Relaxed structures: Hf4TeSe3

The Te and Se atoms of Hf4TeSe3 were arranged in different patterns on the sites that they share. All patterns used one cell of 16 atoms with 8 of these sites, and the atoms and the lattice relaxed.

Hf4TeSe3 (Cc), Cc order with 50% unlike pairs, relaxed in PBEsol (VASP):
{"group": "Cc", "cell": {"a": 10.134, "b": 10.132, "c": 6.674, "beta": 112.34}, "sites": [["Hf", "4a", 0.1847, 0.1821, 0.5087], ["Hf", "4a", 0.1961, 0.3119, 0.9961], ["Hf", "4a", 0.4334, 0.0681, 0.0057], ["Hf", "4a", 0.4365, 0.4463, 0.495], ["Se", "4a", 0.2271, 0.4374, 0.6583], ["Se", "4a", 0.2281, 0.0637, 0.1723], ["Se", "4a", 0.4815, 0.3134, 0.1741], ["Te", "4a", 0.4808, 0.1892, 0.6631]]}

Hf4TeSe3 (P1), relaxed in PBEsol (VASP):
16
Lattice="-0.006 2.5314 6.1708 -5.0502 -5.0827 0.0003 5.08 -5.0505 0.0027" pbc="T T T"
Hf -2.446 -2.532 0.03
Hf -0.006 -0.084 0.02
Se -1.252 -6.334 2.029
Se -3.801 -3.84 2.005
Te 1.28 -3.802 2.085
Se -1.246 -1.254 2.106
Hf 1.301 -6.445 3.036
Hf -1.359 -3.789 3.058
Hf 3.883 -3.754 3.114
Hf 1.303 -1.197 3.111
Te 0.033 -5.095 5.129
Se -2.543 -2.525 5.139
Se 0 -0.002 5.129
Se 2.547 -2.521 5.166
Hf -2.56 -5.029 6.136
Hf -0.036 -2.495 6.129

Hf4TeSe3 (Cc), Cc order with 38% unlike pairs, relaxed in r2SCAN (VASP):
{"group": "Cc", "cell": {"a": 10.207, "b": 10.206, "c": 6.736, "beta": 112.19}, "sites": [["Hf", "4a", 0.1843, 0.3182, 0.9952], ["Hf", "4a", 0.1867, 0.1968, 0.5059], ["Hf", "4a", 0.4313, 0.4355, 0.4971], ["Hf", "4a", 0.4484, 0.0645, 0.0058], ["Se", "4a", 0.2318, 0.4392, 0.6695], ["Se", "4a", 0.4765, 0.3136, 0.1637], ["Se", "4a", 0.4795, 0.1879, 0.6674], ["Te", "4a", 0.2299, 0.0629, 0.1686]]}

Hf4TeSe3 (Cc), Cc order with 38% unlike pairs, relaxed in PBEsol (VASP):
{"group": "Cc", "cell": {"a": 10.132, "b": 10.13, "c": 6.667, "beta": 112.27}, "sites": [["Hf", "4a", 0.1842, 0.3182, 0.9952], ["Hf", "4a", 0.1864, 0.1971, 0.506], ["Hf", "4a", 0.4314, 0.4354, 0.4976], ["Hf", "4a", 0.4488, 0.0648, 0.0059], ["Se", "4a", 0.232, 0.4393, 0.6697], ["Se", "4a", 0.4764, 0.3138, 0.1638], ["Se", "4a", 0.4791, 0.1876, 0.6665], ["Te", "4a", 0.23, 0.0627, 0.1684]]}
